Computed properties of AuN2Te (P-1)

The starting structure is a calculated one from the Alexandria database (agm005710316).

Method
VASP relaxed the cell in r2SCAN+D3(BJ), with PBE PAW potentials (N, Te, Au), a 520 eV cutoff, Gaussian smearing of 0.02 eV. That geometry also served for G0W0@HSE06 (VASP). A copy was also relaxed with rev-vdW-DF2 (VASP).

Computing times, on virtual CPUs of a shared AMD EPYC server
Method | k-points | One run
r2SCAN+D3(BJ) (VASP) | 6×4×3 | 5.8 min on 1 CPU
rev-vdW-DF2 (VASP) | 6×4×3 | 2.3 min on 2 CPUs
r2SCAN+rVV10 (VASP) | 6×4×3 | 8.1 min on 1 CPU
OFR2 (VASP) | 6×4×3 | 38 min on 1 CPU
DD-r2SCANH (VASP) | 4×2×2 | 3.1 min on 4 CPUs
HSE06+D3(BJ) (VASP) | 4×3×2 | 3.3 min on 16 CPUs
G0W0@HSE06 (VASP) | 4×2×2 | 85 min on 16 CPUs
evGW0@r2SCAN (VASP) | 4×2×2 | 56 min on 16 CPUs
One run is the wall time to compute the 8-atom cell from scratch, at fixed geometry with those k-points, plus any analysis of its bands, orbitals and charges, which differs between methods. One run of DD-r2SCANH (VASP) leaves out the run for its permittivity. Semilocal runs correct the energies, forces and stresses of HSE06+D3(BJ) (VASP) for a coarse k-mesh, and a single run's time leaves them out.

The G0W0@HSE06 gap is rough, as its basis and k-mesh aren't fully converged. Spin-orbit coupling is left out of the properties listed below, though the crystal holds Te.

Properties
Property | r2SCAN+D3(BJ) | G0W0@HSE06 | rev-vdW-DF2
Band gap (eV) | 1.11 | 2.19 | 0.95
Formation energy (eV/atom) | −0.007 | n/a | 0.020
Volume per atom (Å³) | 25.66 | n/a | 26.54
Bulk modulus (GPa) | 11 | n/a | 9
Harmonic-mean electron mass (m_e) | 0.743 | n/a | 0.758
Shear modulus (GPa) | 5 | n/a | 4

In r2SCAN+D3(BJ) the gap is indirect; the valence edge is mainly Te p. The self-consistent evGW0@r2SCAN in the program VASP gives a band gap of 2.14 eV.

Stability
At 0 K, rev-vdW-DF2 finds no imaginary vibration at the zone centre, though the machine-learned potential PET-OMat-S+D3(BJ) finds it unstable, with imaginary vibration in a supercell of 32 atoms (down to 55i cm⁻¹).

Structure
The crystal is triclinic (P-1). Its primitive cell in fractional coordinates:
a, b, c = 3.939, 6.468, 8.163 Å; α, β, γ = 81.25°, 91.2°, 92.78°
N 0.8844 0.3198 0.4
N 0.1156 0.6802 0.6
N 0.0832 0.2105 0.3813
N 0.9168 0.7895 0.6187
Te 0.492 0.7971 0.1762
Te 0.508 0.2029 0.8238
Au 0 0 0
Au 0.5 0.5 0